Trigonal Pb2ZnSn2Se5 from first principles

Pb2ZnSn2Se5 was derived from Pb2CdSn2Se5 (R3m; itself made from PbSe by substitution) by replacing Cd by Zn.

Structure relaxed by r2SCAN in a DFT program. Relaxed separately: the hybrid HSE06 and PBEsol.

Computing times, on virtual CPUs of a shared AMD EPYC server
Method | k-points | One run
r2SCAN | 9×9×9 | 2.8 min on 2 CPUs
PBEsol | 9×9×9 | 2.4 min on 1 CPU
HSE06 | 4×4×4 | 90 s on 4 CPUs
HISS | 4×4×4 | 69 s on 4 CPUs
One run is the wall time to compute the 10-atom cell from scratch, at fixed geometry with those k-points, plus any analysis of its bands, orbitals and charges, which differs between methods. Semilocal runs correct the energies, forces and stresses of HSE06 and HISS for a coarse k-mesh, and a single run's time leaves them out.

A machine-learned potential finds that this structure, once disturbed, distorts and gains at least 44 meV per atom. Spin-orbit coupling is left out of the properties listed below, though the crystal holds Pb. The HSE06 k-mesh is coarse, which can put its gap about 0.05 eV off. The density of states is a broadened average over interpolated bands, and can be 20% or more from the value at the Fermi level itself.

data_Pb2ZnSn2Se5
_symmetry_space_group_name_H-M 'R3m'
_symmetry_Int_Tables_number 160
_cell_length_a 4.164
_cell_length_b 4.164
_cell_length_c 55.009
_cell_angle_alpha 90
_cell_angle_beta 90
_cell_angle_gamma 120
loop_
_atom_site_label
_atom_site_fract_x
_atom_site_fract_y
_atom_site_fract_z
Se1 0 0 0.2943
Se2 0 0 0.8872
Se3 0 0 0.5003
Se4 0 0 0.0996
Se5 0 0 0.6992
Zn1 0 0 0.2058
Sn1 0 0 0.8062
Sn2 0 0 0.4055
Pb1 0 0 0.0034
Pb2 0 0 0.5986

At 0 K, r2SCAN finds a vibration that is very soft or unstable, though PBEsol finds no imaginary vibration at the zone centre.

Property | Method and value
Band gap (eV) | r2SCAN gives 0.30, HSE06 gives 0.45, PBEsol gives 0.00
Formation energy (eV/atom) | r2SCAN gives −0.516, HSE06 gives −0.486, PBEsol gives −0.448
Volume per atom (Å³) | r2SCAN gives 27.54, HSE06 gives 27.40, PBEsol gives 25.42
Density of states at E_F (states/eV per atom) | PBEsol gives 0.04
Highest phonon at Γ (cm⁻¹) | r2SCAN gives 174, PBEsol gives 159

In r2SCAN the valence edge is mainly Se p and Sn s; the conduction edge is mainly Pb p and Sn p.